Crystal record: ScMn3Cu12 (P4/mmm)

ScMn3Cu12 was derived from ScMn3Pd12 (P4/mmm) by replacing Pd by Cu.

We optimised the atoms and lattice with plane-wave PBEsol in VASP, keeping the symmetry. For comparison we relaxed it with the machine-learned potential MACE-MPA-0.

Computing times, on virtual CPUs of a shared Intel Xeon server
Method | k-points | One run
PBEsol (VASP) | 8×8×2 | 3.3 min on 16 CPUs
MACE-MPA-0 | n/a | under 1 s on 1 CPU
One run is the wall time to compute the 16-atom cell from scratch, at fixed geometry with those k-points, plus any analysis of its bands, orbitals and charges, which differs between methods.

The formation energy's elemental references include antiferromagnetic fcc Mn. Bulk ScMn3Cu12 was computed with parallel spins. At its relaxed geometry under PBEsol, one antiparallel start ends about 30 meV per magnetic atom lower, so the moment, gap and stability given are not the ground state's.

The crystal is tetragonal (P4/mmm). Its primitive cell in extended XYZ format, in Å:
16
Lattice="3.6883 0 0 0 3.6883 0 0 0 14.7157" pbc="T T T"
Sc 0 0 0
Mn 0 0 7.358
Mn 0 0 3.797
Mn 0 0 10.918
Cu 1.844 1.844 0
Cu 1.844 1.844 7.358
Cu 1.844 1.844 3.781
Cu 1.844 1.844 10.935
Cu 0 1.844 1.987
Cu 0 1.844 12.729
Cu 1.844 0 1.987
Cu 1.844 0 12.729
Cu 0 1.844 5.575
Cu 0 1.844 9.141
Cu 1.844 0 5.575
Cu 1.844 0 9.141

Formation energy (eV/atom): PBEsol gives 0.118, MACE-MPA-0 gives 0.052
Spin moment per atom (μB): PBEsol gives 0.76
Volume per atom (Å³): PBEsol gives 12.51, MACE-MPA-0 gives 13.19
Bulk modulus (GPa): MACE-MPA-0 gives 119

It has no band gap in PBEsol, and the states at the Fermi level are mainly Mn d and Cu d.

At 0 K, MACE-MPA-0 finds no imaginary vibration in a supercell of 64 atoms. In PBEsol it is unstable against its elements.